Relaxed structures: Li2TaNbO6

In Li2TaNbO6, every O atom was replaced by S or Se. Each began in the structure of Li2TaNbO6, and the atoms and the lattice relaxed within its symmetry.

Li2TaNbO6 (R3), relaxed in PBEsol (VASP):
{"group": "R3", "cell": {"a": 5.138, "c": 27.584}, "sites": [["Li", "3a", 0, 0, 0.1449], ["Li", "3a", 0, 0, 0.3958], ["Li", "3a", 0, 0, 0.6471], ["Li", "3a", 0, 0, 0.8962], ["Nb", "3a", 0, 0, 0.5045], ["Nb", "3a", 0, 0, 0.7546], ["O", "9b", 0.0101, 0.381, 0.1216], ["O", "9b", 0.0105, 0.6289, 0.8715], ["O", "9b", 0.0111, 0.6307, 0.3716], ["O", "9b", 0.0116, 0.381, 0.6215], ["Ta", "3a", 0, 0, 0.0043], ["Ta", "3a", 0, 0, 0.2542]]}
